Relaxed structures: ZrVNi

One point defect at a time was put into ZrVNi: Ni vacancy (next to 2 Ni, 4 V and 6 Zr); V-on-Ni antisite (next to 2 Ni, 4 V and 6 Zr); Zr vacancy (next to 5 Ni, 7 V and 4 Zr). The perfect cell has 36 atoms. Its lattice was held, and the atoms relaxed.

ZrVNi (Amm2), relaxed in r2SCAN:
{"group": "Amm2", "cell": {"a": 8.341, "b": 5.05, "c": 8.627}, "sites": [["Ni", "4c", 0.2542, 0, 0.3358], ["Ni", "4e", 0.5, 0.2456, 0.9369], ["V", "2a", 0, 0, 0.5101], ["V", "2b", 0.5, 0, 0.1947], ["V", "4d", 0, 0.2458, 0.7501], ["Zr", "4c", 0.1971, 0, 0.9989], ["Zr", "4c", 0.3182, 0, 0.6647]]}

ZrVNi (Amm2), relaxed in PBEsol:
{"group": "Amm2", "cell": {"a": 8.281, "b": 5.001, "c": 8.56}, "sites": [["Ni", "4c", 0.2544, 0, 0.3366], ["Ni", "4e", 0.5, 0.246, 0.9356], ["V", "2a", 0, 0, 0.5105], ["V", "2b", 0.5, 0, 0.1906], ["V", "4d", 0, 0.2464, 0.7509], ["Zr", "4c", 0.1965, 0, 0.9993], ["Zr", "4c", 0.3188, 0, 0.6659]]}

ZrVNi (Amm2), relaxed in r2SCAN+rVV10:
{"group": "Amm2", "cell": {"a": 8.319, "b": 5.033, "c": 8.6}, "sites": [["Ni", "4c", 0.2544, 0, 0.3359], ["Ni", "4e", 0.5, 0.2455, 0.9366], ["V", "2a", 0, 0, 0.51], ["V", "2b", 0.5, 0, 0.1941], ["V", "4d", 0, 0.2461, 0.7503], ["Zr", "4c", 0.1973, 0, 0.9989], ["Zr", "4c", 0.3183, 0, 0.6651]]}

A neutral Ni vacancy (next to 2 Ni, 4 V and 6 Zr) in ZrVNi (Amm2), 36-atom cell, relaxed in r2SCAN:
35
Lattice="8.3414 0 0 0 0 8.6274 0 -7.5743 -4.3137" pbc="T T T"
Zr 5.673 -5.087 -2.87
V 0.06 -6.27 -2.173
V 8.323 -3.777 -2.117
Ni 2.122 -2.51 -1.417
Ni 6.222 -2.513 -1.405
Ni 4.206 -6.264 -0.554
Ni 4.184 -3.802 -0.544
Ni 4.172 -1.225 -0.527
Zr 1.635 -4.953 0.017
Zr 6.688 -5.038 -0.002
Zr 6.699 0 0.006
V 8.334 -2.492 0.139
Zr 2.665 -2.559 1.419
Zr 5.673 -2.488 1.444
V 4.165 -5.06 1.693
V 4.018 0 1.76
V 0.015 -6.359 2.108
V 0.06 -1.304 2.141
V 8.323 -3.797 2.197
Ni 2.122 -5.064 2.897
Ni 6.222 -5.061 2.908
Ni 6.208 0 2.88
Ni 4.172 -6.349 3.786
Ni 4.184 -3.773 3.77
Ni 4.206 -1.31 3.759
Zr 1.635 -2.621 4.331
Zr 6.688 -2.537 4.312
V 0 0 4.306
V 8.334 -5.082 4.453
Zr 2.663 0 5.616
Zr 2.665 -5.015 5.733
Zr 5.69 0 5.74
V 4.165 -2.514 6.006
V 0.015 -1.215 6.421
Zr 1.648 0 8.521

A neutral Ni vacancy (next to 2 Ni, 4 V and 6 Zr) in ZrVNi (Amm2), 36-atom cell, relaxed in PBEsol:
35
Lattice="8.2808 0 0 0 0 8.56 0 -7.502 -4.28" pbc="T T T"
Zr 5.63 -5.033 -2.84
V 0.066 -6.221 -2.146
V 8.263 -3.748 -2.107
Ni 2.104 -2.488 -1.399
Ni 6.173 -2.489 -1.39
Ni 4.175 -6.214 -0.557
Ni 4.154 -3.766 -0.555
Ni 4.14 -1.218 -0.535
Zr 6.651 -4.997 -0.003
Zr 1.622 -4.925 0.015
Zr 6.644 0 0.019
V 8.271 -2.477 0.128
Zr 2.651 -2.54 1.408
Zr 5.63 -2.469 1.44
V 4.133 -5.009 1.641
V 3.967 0 1.71
V 0.011 -6.288 2.114
V 0.066 -1.282 2.134
V 8.263 -3.754 2.173
Ni 2.104 -5.014 2.881
Ni 6.173 -5.013 2.89
Ni 6.165 0 2.861
Ni 4.14 -6.284 3.745
Ni 4.154 -3.736 3.725
Ni 4.175 -1.288 3.723
Zr 1.622 -2.577 4.295
Zr 6.651 -2.505 4.277
V 0.008 0 4.308
V 8.271 -5.025 4.408
Zr 2.656 0 5.605
Zr 2.651 -4.962 5.688
Zr 5.648 0 5.71
V 4.133 -2.493 5.921
V 0.011 -1.214 6.394
Zr 1.632 0 8.47

A neutral Ni vacancy (next to 2 Ni, 4 V and 6 Zr) in ZrVNi (Amm2), 36-atom cell, relaxed in r2SCAN+rVV10:
35
Lattice="8.3185 0 0 0 0 8.6004 0 -7.5495 -4.3002" pbc="T T T"
Zr 5.657 -5.071 -2.857
V 0.065 -6.251 -2.167
V 8.3 -3.758 -2.107
Ni 2.116 -2.502 -1.411
Ni 6.203 -2.504 -1.4
Ni 4.193 -6.244 -0.555
Ni 4.173 -3.789 -0.545
Ni 4.16 -1.221 -0.528
Zr 6.668 -5.021 -0.002
Zr 1.635 -4.939 0.016
Zr 6.678 0 0.008
V 8.311 -2.484 0.139
Zr 2.661 -2.552 1.417
Zr 5.657 -2.479 1.443
V 4.154 -5.044 1.683
V 3.991 0 1.755
V 0.014 -6.339 2.102
V 0.065 -1.299 2.133
V 8.3 -3.792 2.193
Ni 2.116 -5.048 2.889
Ni 6.203 -5.046 2.901
Ni 6.191 0 2.87
Ni 4.193 -1.306 3.745
Ni 4.16 -6.329 3.773
Ni 4.173 -3.761 3.756
Zr 1.635 -2.61 4.317
Zr 6.668 -2.528 4.298
V 0.003 0 4.281
V 8.311 -5.066 4.44
Zr 2.657 0 5.601
Zr 2.661 -4.997 5.717
Zr 5.675 0 5.725
V 4.154 -2.505 5.983
V 0.014 -1.21 6.403
Zr 1.642 0 8.495

A neutral V-on-Ni antisite (next to 2 Ni, 4 V and 6 Zr) in ZrVNi (Amm2), 36-atom cell, relaxed in r2SCAN:
36
Lattice="8.3414 0 0 0 0 8.6274 0 -7.5743 -4.3137" pbc="T T T"
V 0.011 -6.257 -2.176
Ni 2.121 -2.524 -1.414
Ni 6.211 -2.524 -1.417
Ni 4.17 -6.296 -0.564
Ni 4.179 -3.826 -0.572
Ni 4.174 -1.248 -0.576
Zr 6.693 -5.079 -0.02
Zr 1.628 -5.046 -0.003
Zr 6.673 0 0.022
V 8.318 -2.566 0.089
Zr 1.618 0 0.059
Zr 2.659 -2.554 1.406
Zr 5.691 -2.564 1.41
V 4.227 0 1.618
V 4.161 -5.054 1.664
V 0.011 -1.317 2.138
V 8.334 -6.338 2.207
V 8.333 -3.832 2.162
Ni 2.121 -5.051 2.899
Ni 6.211 -5.05 2.896
V 2.124 0 2.881
Ni 6.245 0 2.92
Ni 4.174 -6.326 3.738
Ni 4.179 -3.748 3.742
Ni 4.17 -1.278 3.749
Zr 1.628 -2.528 4.311
Zr 6.693 -2.495 4.294
V 8.318 -5.008 4.403
V 0.073 0 4.4
Zr 2.659 -5.021 5.719
Zr 5.691 -5.01 5.724
Zr 5.686 0 5.74
Zr 2.647 0 5.86
V 4.161 -2.52 5.977
V 8.333 -3.742 6.476
V 8.334 -1.237 6.52

A neutral V-on-Ni antisite (next to 2 Ni, 4 V and 6 Zr) in ZrVNi (Amm2), 36-atom cell, relaxed in PBEsol:
36
Lattice="8.2808 0 0 0 0 8.56 0 -7.502 -4.28" pbc="T T T"
V 0.002 -6.206 -2.15
Ni 2.105 -2.498 -1.398
Ni 6.165 -2.498 -1.4
Ni 4.144 -6.236 -0.564
Ni 4.147 -3.784 -0.578
Ni 4.143 -1.238 -0.58
Zr 1.613 -4.998 0.001
Zr 6.654 -5.026 -0.013
Zr 6.63 0 0.024
V 8.259 -2.536 0.093
Zr 1.605 0 0.061
Zr 2.644 -2.528 1.404
Zr 5.645 -2.537 1.411
V 4.133 -5.006 1.615
V 4.196 0 1.578
V 0.002 -1.296 2.13
V 8.272 -6.273 2.19
V 8.274 -3.791 2.151
Ni 2.105 -5.004 2.882
Ni 6.165 -5.004 2.88
V 2.121 0 2.859
Ni 6.197 0 2.902
Ni 4.143 -6.264 3.7
Ni 4.147 -3.719 3.702
Ni 4.144 -1.266 3.716
Zr 1.613 -2.504 4.281
Zr 6.654 -2.476 4.267
V 8.259 -4.966 4.373
V 0.064 0 4.367
Zr 2.644 -4.974 5.684
Zr 5.645 -4.965 5.691
Zr 5.636 0 5.704
Zr 2.625 0 5.819
V 4.133 -2.496 5.895
V 8.274 -3.711 6.431
V 8.272 -1.229 6.47

A neutral V-on-Ni antisite (next to 2 Ni, 4 V and 6 Zr) in ZrVNi (Amm2), 36-atom cell, relaxed in r2SCAN+rVV10:
36
Lattice="8.3185 0 0 0 0 8.6004 0 -7.5495 -4.3002" pbc="T T T"
V 0.01 -6.238 -2.168
Ni 2.116 -2.515 -1.409
Ni 6.193 -2.516 -1.411
Ni 4.159 -6.276 -0.565
Ni 4.167 -3.813 -0.573
Ni 4.162 -1.244 -0.576
Zr 6.673 -5.062 -0.019
Zr 1.624 -5.029 -0.002
Zr 6.654 0 0.022
V 8.296 -2.557 0.088
Zr 1.616 0 0.057
Zr 5.675 -2.555 1.41
Zr 2.653 -2.546 1.404
V 4.216 0 1.607
V 4.149 -5.038 1.653
V 0.01 -1.312 2.132
V 8.311 -6.316 2.2
V 8.31 -3.82 2.158
Ni 2.116 -5.034 2.892
Ni 6.193 -5.034 2.889
V 2.12 0 2.873
Ni 6.227 0 2.911
Ni 4.162 -6.305 3.724
Ni 4.167 -3.737 3.728
Ni 4.159 -1.274 3.735
Zr 1.624 -2.521 4.298
Zr 6.673 -2.487 4.281
V 8.296 -4.993 4.389
V 0.07 0 4.386
Zr 2.653 -5.004 5.704
Zr 5.675 -4.995 5.71
Zr 5.669 0 5.725
Zr 2.641 0 5.843
V 4.149 -2.512 5.953
V 8.31 -3.729 6.458
V 8.311 -1.233 6.5

A neutral Zr vacancy (next to 5 Ni, 7 V and 4 Zr) in ZrVNi (Amm2), 36-atom cell, relaxed in r2SCAN:
35
Lattice="8.3414 0 0 0 0 8.6274 0 -7.5743 -4.3137" pbc="T T T"
Zr 5.63 -5.066 -2.853
V 0.021 -4.009 -2.274
V 8.325 -6.382 -2.062
Ni 2.112 -2.694 -1.53
Ni 6.222 -2.564 -1.436
Ni 4.17 -3.82 -0.556
Ni 4.273 -1.247 -0.607
Ni 4.168 -6.294 -0.468
Zr 1.692 -5.086 -0.046
Zr 6.741 -5.042 0.012
V 8.294 -2.561 -0.04
Zr 6.716 0 0.014
Zr 2.558 -2.261 1.186
Zr 5.63 -2.509 1.461
V 4.152 -4.995 1.646
V 4.218 0 1.735
V 0.021 -3.565 2.04
V 0.004 -6.205 2.195
V 8.325 -1.193 2.252
Ni 2.112 -4.88 2.784
Ni 6.222 -5.011 2.877
Ni 2.15 0 3.015
Ni 6.223 0 2.962
Ni 4.273 -6.328 3.706
Ni 4.17 -3.754 3.757
Ni 4.168 -1.28 3.846
V 8.294 -5.013 4.274
Zr 1.692 -2.488 4.268
Zr 6.741 -2.532 4.326
V 0.024 0 4.645
Zr 2.558 -5.313 5.5
Zr 5.655 0 5.749
V 4.152 -2.579 5.96
Zr 2.627 0 6.19
V 0.004 -1.369 6.509

A neutral Zr vacancy (next to 5 Ni, 7 V and 4 Zr) in ZrVNi (Amm2), 36-atom cell, relaxed in PBEsol:
35
Lattice="8.2808 0 0 0 0 8.56 0 -7.502 -4.28" pbc="T T T"
Zr 5.59 -5.023 -2.831
V 0.013 -3.934 -2.23
V 8.27 -6.301 -2.049
Ni 2.102 -2.655 -1.499
Ni 6.176 -2.535 -1.419
Ni 4.139 -3.784 -0.565
Ni 4.233 -1.238 -0.607
Ni 4.136 -6.241 -0.48
Zr 1.677 -5.033 -0.033
Zr 6.686 -4.991 0.009
V 8.248 -2.533 -0.013
Zr 6.694 0 0.014
Zr 2.544 -2.248 1.208
Zr 5.59 -2.479 1.449
V 4.126 -4.947 1.604
V 4.187 0 1.667
V 0.013 -3.568 2.05
V 8.276 -6.163 2.165
V 8.27 -1.201 2.231
Ni 2.102 -4.847 2.781
Ni 6.176 -4.967 2.861
Ni 6.178 0 2.936
Ni 2.131 0 2.997
Ni 4.233 -6.265 3.673
Ni 4.139 -3.718 3.715
Ni 4.136 -1.261 3.8
Zr 1.677 -2.469 4.247
V 8.248 -4.969 4.267
Zr 6.686 -2.511 4.289
V 0.018 0 4.572
Zr 2.544 -5.254 5.488
Zr 5.61 0 5.71
V 4.126 -2.555 5.884
Zr 2.599 0 6.144
V 8.276 -1.339 6.445

A neutral Zr vacancy (next to 5 Ni, 7 V and 4 Zr) in ZrVNi (Amm2), 36-atom cell, relaxed in r2SCAN+rVV10:
35
Lattice="8.3185 0 0 0 0 8.6004 0 -7.5495 -4.3002" pbc="T T T"
Zr 5.614 -5.049 -2.841
V 0.019 -3.991 -2.263
V 8.304 -6.362 -2.057
Ni 2.109 -2.684 -1.523
Ni 6.203 -2.555 -1.431
Ni 4.159 -3.809 -0.56
Ni 4.258 -1.244 -0.607
Ni 4.157 -6.275 -0.47
Zr 1.686 -5.069 -0.045
Zr 6.721 -5.027 0.013
V 8.271 -2.551 -0.038
Zr 6.697 0 0.015
Zr 2.551 -2.253 1.187
Zr 5.614 -2.501 1.459
V 4.141 -4.978 1.634
V 4.205 0 1.72
V 0.019 -3.559 2.037
V 0.007 -6.186 2.194
V 8.304 -1.188 2.243
Ni 2.109 -4.865 2.777
Ni 6.203 -4.995 2.87
Ni 2.144 0 3.007
Ni 6.205 0 2.954
Ni 4.258 -6.306 3.693
Ni 4.159 -3.74 3.741
Ni 4.157 -1.275 3.83
V 8.271 -4.999 4.262
Zr 1.686 -2.48 4.255
Zr 6.721 -2.523 4.313
V 0.024 0 4.627
Zr 2.551 -5.296 5.487
Zr 5.64 0 5.734
V 4.141 -2.571 5.934
Zr 2.62 0 6.17
V 0.007 -1.364 6.494
